Relaxed structures: Na3Hg

In Na3Hg, one Na atom in 24 (next to 4 Hg and 4 Na) was replaced by Ce or Lu. All runs used one cell of 32 atoms, in which the atoms and the lattice relaxed.

Lu substituting for Na (next to 4 Hg and 4 Na) in Na3Hg (I4/mmm), 1 in 24, relaxed in PBEsol (VASP):
{"group": "I-4m2", "cell": {"a": 10.725, "c": 15.156}, "sites": [["Hg", "8i", 0, 0.231, 0.8845], ["Hg", "8i", 0, 0.2504, 0.3748], ["Lu", "2a", 0, 0, 0], ["Na", "2b", 0, 0, 0.5], ["Na", "2c", 0, 0.5, 0.25], ["Na", "2d", 0, 0.5, 0.75], ["Na", "4e", 0, 0, 0.2477], ["Na", "4f", 0, 0.5, 0.5046], ["Na", "8g", 0.2477, 0.2477, 0], ["Na", "8h", 0.2454, 0.2546, 0.75], ["Na", "8i", 0, 0.2443, 0.6221], ["Na", "8i", 0, 0.2602, 0.1301]]}
